Orthorhombic SnMoO6 from first principles

This crystal was modelled from ZrMoO6 (Pmm2; itself made from NbO3 by substitution) by replacing Zr by Sn.

Structure relaxed by PBEsol in the program VASP. Relaxed separately: the machine-learned potential PET-OMat-S.

Computing times, on virtual CPUs of a shared server
Method | k-points | One run
PBEsol (VASP) | 9×5×8 | 3.6 min on 1 CPU
r2SCAN (VASP) | 9×5×8 | 3.9 min on 2 CPUs
PET-OMat-S | n/a | under 1 s on 1 CPU
One run is the wall time to compute the 8-atom cell from scratch, at fixed geometry with those k-points, plus any analysis of its bands, orbitals and charges, which differs between methods.

A machine-learned potential finds that this structure, once disturbed, distorts and gains at least 128 meV per atom. The density of states is a broadened average over interpolated bands, and can be 20% or more from the value at the Fermi level itself.

The crystal is orthorhombic (Pmm2). Its primitive cell in extended XYZ format, in Å:
8
Lattice="0 0 3.8796 7.7715 0 0 0 4.0083 0" pbc="T T T"
O 2.077 3.996 0
O 0 1.876 0
O 0 3.679 1.94
O 5.695 3.996 0
O 3.886 2.082 0
O 3.886 0.143 1.94
Sn 0 3.89 0
Mo 3.886 0.346 0

Method | Formation energy (eV/atom) | Volume per atom (Å³) | Density of states at E_F (states/eV per atom)
PBEsol | −1.241 | 15.11 | 0.80
PET-OMat-S | n/a | 15.79 | n/a

It has no band gap in PBEsol, and the states at the Fermi level are mainly O p.

At 0 K, PET-OMat-S finds it unstable, with imaginary vibration at the zone centre (down to 82i cm⁻¹).